Computed properties of Ti5NbFe6 (Immm)

Ti5NbFe6 was built from Ti5VFe6 (Immm) by replacing V by Nb.

PBEsol: plane-wave DFT (VASP), gave the structure
SevenNet-l3i5: machine-learned potential, relaxed for itself
r2SCAN: meta-GGA DFT (VASP), at the PBEsol geometry
v2-sregTM: meta-GGA DFT (VASP), at the PBEsol geometry

Computing times, on virtual CPUs of a shared Intel Xeon server
Method | k-points | One run
PBEsol (VASP) | 8×8×8 | 7.5 min on 16 CPUs
r2SCAN (VASP) | 8×8×8 | 19 min on 16 CPUs
v2-sregTM (VASP) | 8×8×8 | 14 min on 16 CPUs
SevenNet-l3i5 | n/a | 1.3 s on 1 CPU
One run is the wall time to compute the 12-atom cell from scratch, at fixed geometry with those k-points, plus any analysis of its bands, orbitals and charges, which differs between methods.

v2-sregTM is a simplified and regularised form of Tao and Mo's meta-GGA. The density of states is a broadened average over interpolated bands, and can be 20% or more from the value at the Fermi level itself. The spins were started parallel, and another order may lie lower.

Orthorhombic, Immm (No. 71), with a = 4.145 Å, b = 5.867 Å, c = 12.449 Å
Ti 2a (0, 0, 0), 4i (0, 0, 0.3307), 4j (1/2, 0, 0.1666)
Nb 2d (0, 1/2, 0)
Fe 4h (1/2, 0.248, 0), 8l (0, 0.249, 0.1674)

Formation energy (eV/atom): PBEsol gives −0.408, SevenNet-l3i5 gives −0.414
Spin moment per atom (μB): PBEsol gives 0.03, r2SCAN gives 0.09, v2-sregTM gives 0.02
Volume per atom (Å³): PBEsol gives 12.61, SevenNet-l3i5 gives 13.15
Bulk modulus (GPa): SevenNet-l3i5 gives 189
Density of states within 0.4 eV of E_F (states/eV per atom): PBEsol gives 0.78, r2SCAN gives 0.52, v2-sregTM gives 0.65

It has no band gap in PBEsol, and the states at the Fermi level are mainly Fe d.

At 0 K, SevenNet-l3i5 finds no imaginary vibration in a supercell of 48 atoms.